Relaxed structures: Zn2SSe

Biaxial strain was applied to Zn2SSe in the (001) plane. Positive strain is tensile. The atoms and the rest of the lattice relaxed, so that the only stress is the imposed one.

Zn2SSe (P-4m2), relaxed in LDA (GPAW):
{"group": "P-4m2", "cell": {"a": 3.837, "c": 10.835}, "sites": [["S", "2g", 0, 0.5, 0.8818], ["Se", "2g", 0, 0.5, 0.3683], ["Zn", "1a", 0, 0, 0], ["Zn", "1d", 0, 0, 0.5], ["Zn", "2f", 0.5, 0.5, 0.2363]]}

Zn2SSe (P-4m2), relaxed in LAK (VASP):
{"group": "P-4m2", "cell": {"a": 3.954, "c": 11.253}, "sites": [["S", "2g", 0, 0.5, 0.8816], ["Se", "2g", 0, 0.5, 0.3686], ["Zn", "1a", 0, 0, 0], ["Zn", "1d", 0, 0, 0.5], ["Zn", "2f", 0.5, 0.5, 0.2372]]}

Zn2SSe (P-4m2), relaxed in optB88-vdW (CP2K):
{"group": "P-4m2", "cell": {"a": 3.966, "c": 11.174}, "sites": [["S", "2g", 0, 0.5, 0.8828], ["Se", "2g", 0, 0.5, 0.3674], ["Zn", "1a", 0, 0, 0], ["Zn", "1d", 0, 0, 0.5], ["Zn", "2f", 0.5, 0.5, 0.2345]]}

Zn2SSe (P-4m2), +0.8% biaxial strain in the (001) plane, relaxed in r2SCAN (our DFT code):
{"group": "P-4m2", "cell": {"a": 3.942, "c": 10.934}, "sites": [["S", "2g", 0, 0.5, 0.8818], ["Se", "2g", 0, 0.5, 0.3683], ["Zn", "1a", 0, 0, 0], ["Zn", "1d", 0, 0, 0.5], ["Zn", "2f", 0.5, 0.5, 0.2364]]}

Zn2SSe (P-4m2), +0.8% biaxial strain in the (001) plane, relaxed in PBEsol (our DFT code):
{"group": "P-4m2", "cell": {"a": 3.918, "c": 10.87}, "sites": [["S", "2g", 0, 0.5, 0.8819], ["Se", "2g", 0, 0.5, 0.3682], ["Zn", "1a", 0, 0, 0], ["Zn", "1d", 0, 0, 0.5], ["Zn", "2f", 0.5, 0.5, 0.2361]]}

Zn2SSe (P-4m2), +0.8% biaxial strain in the (001) plane, relaxed in LDA (GPAW):
{"group": "P-4m2", "cell": {"a": 3.868, "c": 10.728}, "sites": [["S", "2g", 0, 0.5, 0.8819], ["Se", "2g", 0, 0.5, 0.3682], ["Zn", "1a", 0, 0, 0], ["Zn", "1d", 0, 0, 0.5], ["Zn", "2f", 0.5, 0.5, 0.2361]]}

Zn2SSe (P-4m2), +0.8% biaxial strain in the (001) plane, relaxed in LAK (VASP):
{"group": "P-4m2", "cell": {"a": 3.985, "c": 11.124}, "sites": [["S", "2g", 0, 0.5, 0.8819], ["Se", "2g", 0, 0.5, 0.3682], ["Zn", "1a", 0, 0, 0], ["Zn", "1d", 0, 0, 0.5], ["Zn", "2f", 0.5, 0.5, 0.2366]]}

Zn2SSe (P-4m2), +0.8% biaxial strain in the (001) plane, relaxed in optB88-vdW (CP2K):
{"group": "P-4m2", "cell": {"a": 3.998, "c": 11.065}, "sites": [["S", "2g", 0, 0.5, 0.8829], ["Se", "2g", 0, 0.5, 0.3673], ["Zn", "1a", 0, 0, 0], ["Zn", "1d", 0, 0, 0.5], ["Zn", "2f", 0.5, 0.5, 0.2343]]}

Zn2SSe (P-4m2), +1.6% biaxial strain in the (001) plane, relaxed in r2SCAN (our DFT code):
{"group": "P-4m2", "cell": {"a": 3.973, "c": 10.827}, "sites": [["S", "2g", 0, 0.5, 0.882], ["Se", "2g", 0, 0.5, 0.3682], ["Zn", "1a", 0, 0, 0], ["Zn", "1d", 0, 0, 0.5], ["Zn", "2f", 0.5, 0.5, 0.2362]]}

Zn2SSe (P-4m2), +1.6% biaxial strain in the (001) plane, relaxed in PBEsol (our DFT code):
{"group": "P-4m2", "cell": {"a": 3.949, "c": 10.762}, "sites": [["S", "2g", 0, 0.5, 0.882], ["Se", "2g", 0, 0.5, 0.3681], ["Zn", "1a", 0, 0, 0], ["Zn", "1d", 0, 0, 0.5], ["Zn", "2f", 0.5, 0.5, 0.2359]]}

Zn2SSe (P-4m2), +1.6% biaxial strain in the (001) plane, relaxed in LDA (GPAW):
{"group": "P-4m2", "cell": {"a": 3.899, "c": 10.62}, "sites": [["S", "2g", 0, 0.5, 0.882], ["Se", "2g", 0, 0.5, 0.3681], ["Zn", "1a", 0, 0, 0], ["Zn", "1d", 0, 0, 0.5], ["Zn", "2f", 0.5, 0.5, 0.2359]]}

Zn2SSe (P-4m2), +1.6% biaxial strain in the (001) plane, relaxed in LAK (VASP):
{"group": "P-4m2", "cell": {"a": 4.017, "c": 11.026}, "sites": [["S", "2g", 0, 0.5, 0.8821], ["Se", "2g", 0, 0.5, 0.368], ["Zn", "1a", 0, 0, 0], ["Zn", "1d", 0, 0, 0.5], ["Zn", "2f", 0.5, 0.5, 0.2362]]}

Zn2SSe (P-4m2), +1.6% biaxial strain in the (001) plane, relaxed in optB88-vdW (CP2K):
{"group": "P-4m2", "cell": {"a": 4.03, "c": 10.963}, "sites": [["S", "2g", 0, 0.5, 0.883], ["Se", "2g", 0, 0.5, 0.3672], ["Zn", "1a", 0, 0, 0], ["Zn", "1d", 0, 0, 0.5], ["Zn", "2f", 0.5, 0.5, 0.2342]]}

Zn2SSe (P-4m2), +2.4% biaxial strain in the (001) plane, relaxed in r2SCAN (our DFT code):
{"group": "P-4m2", "cell": {"a": 4.004, "c": 10.717}, "sites": [["S", "2g", 0, 0.5, 0.8821], ["Se", "2g", 0, 0.5, 0.368], ["Zn", "1a", 0, 0, 0], ["Zn", "1d", 0, 0, 0.5], ["Zn", "2f", 0.5, 0.5, 0.236]]}

Zn2SSe (P-4m2), +2.4% biaxial strain in the (001) plane, relaxed in PBEsol (our DFT code):
{"group": "P-4m2", "cell": {"a": 3.98, "c": 10.652}, "sites": [["S", "2g", 0, 0.5, 0.8822], ["Se", "2g", 0, 0.5, 0.368], ["Zn", "1a", 0, 0, 0], ["Zn", "1d", 0, 0, 0.5], ["Zn", "2f", 0.5, 0.5, 0.2357]]}

Zn2SSe (P-4m2), +2.4% biaxial strain in the (001) plane, relaxed in LDA (GPAW):
{"group": "P-4m2", "cell": {"a": 3.93, "c": 10.511}, "sites": [["S", "2g", 0, 0.5, 0.8822], ["Se", "2g", 0, 0.5, 0.368], ["Zn", "1a", 0, 0, 0], ["Zn", "1d", 0, 0, 0.5], ["Zn", "2f", 0.5, 0.5, 0.2357]]}

Zn2SSe (P-4m2), +2.4% biaxial strain in the (001) plane, relaxed in LAK (VASP):
{"group": "P-4m2", "cell": {"a": 4.049, "c": 10.918}, "sites": [["S", "2g", 0, 0.5, 0.8827], ["Se", "2g", 0, 0.5, 0.3675], ["Zn", "1a", 0, 0, 0], ["Zn", "1d", 0, 0, 0.5], ["Zn", "2f", 0.5, 0.5, 0.2351]]}

Zn2SSe (P-4m2), +2.4% biaxial strain in the (001) plane, relaxed in optB88-vdW (CP2K):
{"group": "P-4m2", "cell": {"a": 4.061, "c": 10.849}, "sites": [["S", "2g", 0, 0.5, 0.8831], ["Se", "2g", 0, 0.5, 0.3671], ["Zn", "1a", 0, 0, 0], ["Zn", "1d", 0, 0, 0.5], ["Zn", "2f", 0.5, 0.5, 0.2341]]}

Zn2SSe (P-4m2), +2.4% biaxial strain in the (001) plane, other dimensions held, relaxed in r2SCAN (our DFT code):
{"group": "P-4m2", "cell": {"a": 4.004, "c": 11.04}, "sites": [["S", "2g", 0, 0.5, 0.8818], ["Se", "2g", 0, 0.5, 0.3683], ["Zn", "1a", 0, 0, 0], ["Zn", "1d", 0, 0, 0.5], ["Zn", "2f", 0.5, 0.5, 0.2366]]}

Zn2SSe (P-4m2), +2.4% biaxial strain in the (001) plane, other dimensions held, relaxed in PBEsol (our DFT code):
{"group": "P-4m2", "cell": {"a": 3.98, "c": 10.977}, "sites": [["S", "2g", 0, 0.5, 0.8819], ["Se", "2g", 0, 0.5, 0.3682], ["Zn", "1a", 0, 0, 0], ["Zn", "1d", 0, 0, 0.5], ["Zn", "2f", 0.5, 0.5, 0.2363]]}

Zn2SSe (P-4m2), +2.4% biaxial strain in the (001) plane, other dimensions held, relaxed in LDA (GPAW):
{"group": "P-4m2", "cell": {"a": 3.93, "c": 10.836}, "sites": [["S", "2g", 0, 0.5, 0.8819], ["Se", "2g", 0, 0.5, 0.3682], ["Zn", "1a", 0, 0, 0], ["Zn", "1d", 0, 0, 0.5], ["Zn", "2f", 0.5, 0.5, 0.2363]]}

Zn2SSe (P-4m2), +2.4% biaxial strain in the (001) plane, other dimensions held, relaxed in LAK (VASP):
{"group": "P-4m2", "cell": {"a": 4.049, "c": 11.251}, "sites": [["S", "2g", 0, 0.5, 0.8825], ["Se", "2g", 0, 0.5, 0.3677], ["Zn", "1a", 0, 0, 0], ["Zn", "1d", 0, 0, 0.5], ["Zn", "2f", 0.5, 0.5, 0.2354]]}

Zn2SSe (P-4m2), +2.4% biaxial strain in the (001) plane, other dimensions held, relaxed in optB88-vdW (CP2K):
{"group": "P-4m2", "cell": {"a": 4.061, "c": 11.173}, "sites": [["S", "2g", 0, 0.5, 0.8829], ["Se", "2g", 0, 0.5, 0.3672], ["Zn", "1a", 0, 0, 0], ["Zn", "1d", 0, 0, 0.5], ["Zn", "2f", 0.5, 0.5, 0.2344]]}
